TiTa2Nb4 (C2/m)

TiTa2Nb4 was derived from TiTa2W4 (C2/m; itself made from W by substitution) by replacing W by Nb.

r2SCAN: meta-GGA DFT (VASP), gave the structure
PBEsol: plane-wave DFT (GPAW), relaxed for itself
PET-OMAD-S: machine-learned potential, relaxed for itself

Computing times, on virtual CPUs of a shared Intel Xeon server
Method | k-points | One run
r2SCAN (VASP) | 13×13×6 | not given
PBEsol (GPAW) | 13×13×6 | 4.7 min on 8 CPUs
PET-OMAD-S | n/a | under 1 s on 1 CPU
One run is the wall time to compute the 7-atom cell from scratch, at fixed geometry with those k-points, plus any analysis of its bands, orbitals and charges, which differs between methods.

The density of states is a broadened average over interpolated bands, and can be 20% or more from the value at the Fermi level itself.

The crystal is monoclinic, C2/m (No. 12), with a = 10.189 Å, b = 3.312 Å, c = 7.521 Å, β = 99.5°. Its sites are Ti 2c (0, 0, 1/2); Ta 4i (0.2761, 0, 0.357); Nb 4i (0.5634, 0, 0.214), 4i (0.8552, 0, 0.073).

At 0 K, PET-OMAD-S finds no imaginary vibration in a supercell of 56 atoms.

Property | r2SCAN | PBEsol | PET-OMAD-S
Formation energy (eV/atom) | 0.017 | 0.014 | 0.020
Volume per atom (Å³) | 17.88 | 17.37 | 17.39
Bulk modulus (GPa) | n/a | n/a | 147
Density of states at E_F (states/eV per atom) | 1.36 | 1.47 | n/a

It has no band gap in r2SCAN, and the states at the Fermi level are mainly Nb d and Ta d.